Li2CaSi (F-43m)

This crystal was built from Li2BeSi (F-43m) by replacing Be by Ca.

How was it computed?
We optimised the atoms and lattice with plane-wave r2SCAN in VASP, keeping the symmetry. We then ran G0W0@HSE06 (VASP) on the result.

Computing times, on virtual CPUs of a shared Intel Xeon server
Method | k-points | One run
r2SCAN (VASP) | 9×9×9 | not given
PBE0 (Quantum ESPRESSO) | 5×5×5 | 3.7 min on 4 CPUs
HSE06 (Quantum ESPRESSO) | 5×5×5 | 3.6 min on 4 CPUs
G0W0@HSE06 (VASP) | 4×4×4 | not given
evGW@r2SCAN (VASP) | 4×4×4 | not given
One run is the wall time to compute the 4-atom cell from scratch, at fixed geometry with those k-points, plus any analysis of its bands, orbitals and charges, which differs between methods.

A machine-learned potential finds that this structure, once disturbed, distorts and gains at least 8 meV per atom. The G0W0@HSE06 k-mesh misses a band edge, which was reached by a step of 0.12 eV along the r2SCAN bands.

What does the calculation predict?
Property | Method and value
Band gap (eV) | r2SCAN gives 0.48, G0W0@HSE06 gives 0.80
Formation energy (eV/atom) | r2SCAN gives −0.300
Volume per atom (Å³) | r2SCAN gives 19.89

In r2SCAN the gap is indirect; the valence edge is mainly Si p and Ca d; the conduction edge is mainly Ca d and Li s. evGW@r2SCAN tends to overestimate gaps. The self-consistent evGW@r2SCAN in the program VASP gives a band gap of 0.83 eV. PBE0 typically makes a semiconductor's gap 0.5 eV too wide. The hybrid PBE0 in the program Quantum ESPRESSO disagrees on the band gap, giving 1.20 eV. Local-orbital PBEsol in the program GPAW disagrees on the band gap, giving 0.22 eV.

What has been measured?
A sample of this composition has been made, with a cell that fits Pmmn (Stoiber et al., 2017).

What is known of its stability?
At 0 K, PBEsol in the program Quantum ESPRESSO finds no imaginary vibration at the zone centre.

Where are the atoms?
data_Li2CaSi
_symmetry_space_group_name_H-M 'F-43m'
_symmetry_Int_Tables_number 216
_cell_length_a 6.828
_cell_length_b 6.828
_cell_length_c 6.828
_cell_angle_alpha 90
_cell_angle_beta 90
_cell_angle_gamma 90
loop_
_atom_site_label
_atom_site_fract_x
_atom_site_fract_y
_atom_site_fract_z
Li1 0 0 0
Li2 0.25 0.25 0.25
Ca1 0 0 0.5
Si1 0.25 0.25 0.75